Relaxed structures: NbWS4

In NbWS4, every S atom was replaced by Se or Te. Each began in the structure of NbWS4, and the atoms and the lattice relaxed within its symmetry.

NbWSe4 (P-6m2), held on the lattice of NbWS4, relaxed in rev-vdW-DF2 (VASP):
{"group": "P-6m2", "cell": {"a": 3.245, "c": 12.222}, "sites": [["Nb", "1b", 0, 0, 0.5], ["Se", "2g", 0, 0, 0.1382], ["Se", "2i", "2/3", "1/3", 0.3581], ["W", "1e", "2/3", "1/3", 0]]}
